Relaxed structures: Ru2GeSi

In Ru2GeSi, every Ru atom was replaced by Pd or Pt. Each began in the structure of Ru2GeSi, and the atoms and the lattice relaxed within its symmetry.

Pd2GeSi (P4/mmm), relaxed in r2SCAN (our DFT code):
{"group": "P4/mmm", "cell": {"a": 2.935, "c": 7.059}, "sites": [["Ge", "1d", 0.5, 0.5, 0.5], ["Pd", "2g", 0, 0, 0.2021], ["Si", "1c", 0.5, 0.5, 0]]}

Pt2GeSi (P4/mmm), unstable to distortion according to a learned potential, relaxed in PBEsol (our DFT code):
{"group": "P4/mmm", "cell": {"a": 2.971, "c": 6.896}, "sites": [["Ge", "1d", 0.5, 0.5, 0.5], ["Pt", "2g", 0, 0, 0.2057], ["Si", "1c", 0.5, 0.5, 0]]}

Pt2GeSi (P4/mmm), unstable to distortion according to a learned potential, relaxed in PBE (CP2K):
{"group": "P4/mmm", "cell": {"a": 3.0, "c": 7.079}, "sites": [["Ge", "1d", 0.5, 0.5, 0.5], ["Pt", "2g", 0, 0, 0.2018], ["Si", "1c", 0.5, 0.5, 0]]}

Pt2GeSi (P4/mmm), held on the lattice of Ru2GeSi, relaxed in PBEsol (our DFT code):
{"group": "P4/mmm", "cell": {"a": 2.95, "c": 5.933}, "sites": [["Ge", "1d", 0.5, 0.5, 0.5], ["Pt", "2g", 0, 0, 0.2291], ["Si", "1c", 0.5, 0.5, 0]]}

Pt2GeSi (P4/mmm), held on the lattice of Ru2GeSi, relaxed in r2SCAN (our DFT code):
{"group": "P4/mmm", "cell": {"a": 2.957, "c": 5.949}, "sites": [["Ge", "1d", 0.5, 0.5, 0.5], ["Pt", "2g", 0, 0, 0.2283], ["Si", "1c", 0.5, 0.5, 0]]}
